Tetragonal NiAg4 from first principles

This crystal was built from NiCu4 (I4/m) by replacing Cu by Ag.

Method
The geometry is from r2SCAN (our DFT code, 500 eV cutoff) under symmetry constraints. Values from the hybrid HSE06 (our DFT code) and PBEsol (our DFT code) follow a separate relaxation.

Computing times, on virtual CPUs of a shared AMD EPYC server
Method | k-points | One run
r2SCAN (our DFT code) | 11×11×11 | 74 s on 1 CPU
r2SCAN (VASP) | 11×11×11 | not given
PBEsol (our DFT code) | 11×11×11 | 49 s on 1 CPU
SCAN (VASP) | 11×11×11 | not given
mBEEF (VASP) | 11×11×11 | not given
HSE06 (our DFT code) | 9×9×9 | 39 s on 8 CPUs
RPA@r2SCAN (VASP) | n/a | not given
One run is the wall time to compute the 5-atom cell from scratch, at fixed geometry with those k-points, plus any analysis of its bands, orbitals and charges, which differs between methods. The RPA's time for a cell covers about twenty starts of its program, on the primitive cell and several k-meshes, which count as one run.

The properties listed below are for a state with no moment on Ni. HSE06 tends to make a metal's bands too wide and its moments too large, so a GGA is often nearer to measurement. The density of states is a broadened average over interpolated bands, and can be 20% or more from the value at the Fermi level itself.

Structure
The crystal is tetragonal (I4/m). Its primitive cell in POSCAR format:
NiAg4
1.0
-3.1578 3.1578 -1.9859
3.1578 -3.1578 -1.9859
-3.1578 -3.1578 1.9859
Ni Ag
1 4
Direct
0 0 0
0.2052 0.3973 0.6025
0.7948 0.6027 0.3975
0.6027 0.2052 0.8079
0.3973 0.7948 0.1921

Properties
Property | Method and value
Formation energy (eV/atom) | r2SCAN gives 0.173, HSE06 gives 0.181, PBEsol gives 0.143
Volume per atom (Å³) | r2SCAN gives 15.84, HSE06 gives 16.18, PBEsol gives 15.36
Bulk modulus (GPa) | HSE06 gives 103, PBEsol gives 135
Density of states within 0.4 eV of E_F (states/eV per atom) | r2SCAN gives 0.56, HSE06 gives 0.32, PBEsol gives 0.60
Shear modulus (GPa) | PBEsol gives 37
Debye temperature from elasticity (K) | PBEsol gives 254

It has no band gap in r2SCAN. It has none in HSE06 either.

Stability
At 0 K, r2SCAN finds no imaginary vibration at the zone centre. In r2SCAN it is unstable against its elements. The RPA's numerical error is about 5 meV per atom in a crystal with a clear gap and 15 in one without, or at times three times that, so it doesn't resolve smaller differences. Its formation energies count from magnetic elements whose own energies can be 0.1 to 0.2 eV per atom off. In RPA@r2SCAN (VASP), at the r2SCAN geometry, this crystal's formation energy from the elements is 0.130 eV/atom.